Relaxed structures: Ca3SSe2

Hydrostatic pressure was applied to Ca3SSe2. The atoms and the lattice relaxed at each pressure.

Ca3SSe2 (P-3m1), relaxed in PBEsol (VASP):
{"group": "P-3m1", "cell": {"a": 4.097, "c": 10.046}, "sites": [["Ca", "1a", 0, 0, 0], ["Ca", "2d", "1/3", "2/3", 0.3414], ["S", "1b", 0, 0, 0.5], ["Se", "2d", "1/3", "2/3", 0.8295]]}

Ca3SSe2 (P-3m1), relaxed in optPBE-vdW (VASP):
{"group": "P-3m1", "cell": {"a": 4.159, "c": 10.197}, "sites": [["Ca", "1a", 0, 0, 0], ["Ca", "2d", "1/3", "2/3", 0.3414], ["S", "1b", 0, 0, 0.5], ["Se", "2d", "1/3", "2/3", 0.8294]]}

Ca3SSe2 (P-3m1), relaxed in MS2 (GPAW):
{"group": "P-3m1", "cell": {"a": 4.139, "c": 10.149}, "sites": [["Ca", "1a", 0, 0, 0], ["Ca", "2d", "1/3", "2/3", 0.3412], ["S", "1b", 0, 0, 0.5], ["Se", "2d", "1/3", "2/3", 0.8295]]}

Ca3SSe2 (P-3m1), at 0.5 GPa, relaxed in r2SCAN (VASP):
{"group": "P-3m1", "cell": {"a": 4.133, "c": 10.131}, "sites": [["Ca", "1a", 0, 0, 0], ["Ca", "2d", "1/3", "2/3", 0.341], ["S", "1b", 0, 0, 0.5], ["Se", "2d", "1/3", "2/3", 0.8296]]}

Ca3SSe2 (P-3m1), at 0.5 GPa, relaxed in PBEsol (VASP):
{"group": "P-3m1", "cell": {"a": 4.085, "c": 10.016}, "sites": [["Ca", "1a", 0, 0, 0], ["Ca", "2d", "1/3", "2/3", 0.3414], ["S", "1b", 0, 0, 0.5], ["Se", "2d", "1/3", "2/3", 0.8294]]}

Ca3SSe2 (P-3m1), at 0.5 GPa, relaxed in optPBE-vdW (VASP):
{"group": "P-3m1", "cell": {"a": 4.146, "c": 10.165}, "sites": [["Ca", "1a", 0, 0, 0], ["Ca", "2d", "1/3", "2/3", 0.3414], ["S", "1b", 0, 0, 0.5], ["Se", "2d", "1/3", "2/3", 0.8294]]}

Ca3SSe2 (P-3m1), at 0.5 GPa, relaxed in MS2 (GPAW):
{"group": "P-3m1", "cell": {"a": 4.127, "c": 10.119}, "sites": [["Ca", "1a", 0, 0, 0], ["Ca", "2d", "1/3", "2/3", 0.3412], ["S", "1b", 0, 0, 0.5], ["Se", "2d", "1/3", "2/3", 0.8295]]}

Ca3SSe2 (P-3m1), at 1 GPa, relaxed in r2SCAN (VASP):
{"group": "P-3m1", "cell": {"a": 4.121, "c": 10.102}, "sites": [["Ca", "1a", 0, 0, 0], ["Ca", "2d", "1/3", "2/3", 0.3411], ["S", "1b", 0, 0, 0.5], ["Se", "2d", "1/3", "2/3", 0.8296]]}

Ca3SSe2 (P-3m1), at 1 GPa, relaxed in PBEsol (VASP):
{"group": "P-3m1", "cell": {"a": 4.073, "c": 9.987}, "sites": [["Ca", "1a", 0, 0, 0], ["Ca", "2d", "1/3", "2/3", 0.3414], ["S", "1b", 0, 0, 0.5], ["Se", "2d", "1/3", "2/3", 0.8294]]}

Ca3SSe2 (P-3m1), at 1 GPa, relaxed in optPBE-vdW (VASP):
{"group": "P-3m1", "cell": {"a": 4.133, "c": 10.134}, "sites": [["Ca", "1a", 0, 0, 0], ["Ca", "2d", "1/3", "2/3", 0.3414], ["S", "1b", 0, 0, 0.5], ["Se", "2d", "1/3", "2/3", 0.8294]]}

Ca3SSe2 (P-3m1), at 1 GPa, relaxed in MS2 (GPAW):
{"group": "P-3m1", "cell": {"a": 4.115, "c": 10.09}, "sites": [["Ca", "1a", 0, 0, 0], ["Ca", "2d", "1/3", "2/3", 0.3412], ["S", "1b", 0, 0, 0.5], ["Se", "2d", "1/3", "2/3", 0.8295]]}

Ca3SSe2 (P-3m1), at 2 GPa, relaxed in r2SCAN (VASP):
{"group": "P-3m1", "cell": {"a": 4.098, "c": 10.046}, "sites": [["Ca", "1a", 0, 0, 0], ["Ca", "2d", "1/3", "2/3", 0.3411], ["S", "1b", 0, 0, 0.5], ["Se", "2d", "1/3", "2/3", 0.8295]]}

Ca3SSe2 (P-3m1), at 2 GPa, relaxed in PBEsol (VASP):
{"group": "P-3m1", "cell": {"a": 4.051, "c": 9.933}, "sites": [["Ca", "1a", 0, 0, 0], ["Ca", "2d", "1/3", "2/3", 0.3415], ["S", "1b", 0, 0, 0.5], ["Se", "2d", "1/3", "2/3", 0.8294]]}

Ca3SSe2 (P-3m1), at 2 GPa, relaxed in optPBE-vdW (VASP):
{"group": "P-3m1", "cell": {"a": 4.11, "c": 10.076}, "sites": [["Ca", "1a", 0, 0, 0], ["Ca", "2d", "1/3", "2/3", 0.3415], ["S", "1b", 0, 0, 0.5], ["Se", "2d", "1/3", "2/3", 0.8294]]}

Ca3SSe2 (P-3m1), at 2 GPa, relaxed in MS2 (GPAW):
{"group": "P-3m1", "cell": {"a": 4.093, "c": 10.035}, "sites": [["Ca", "1a", 0, 0, 0], ["Ca", "2d", "1/3", "2/3", 0.3413], ["S", "1b", 0, 0, 0.5], ["Se", "2d", "1/3", "2/3", 0.8295]]}
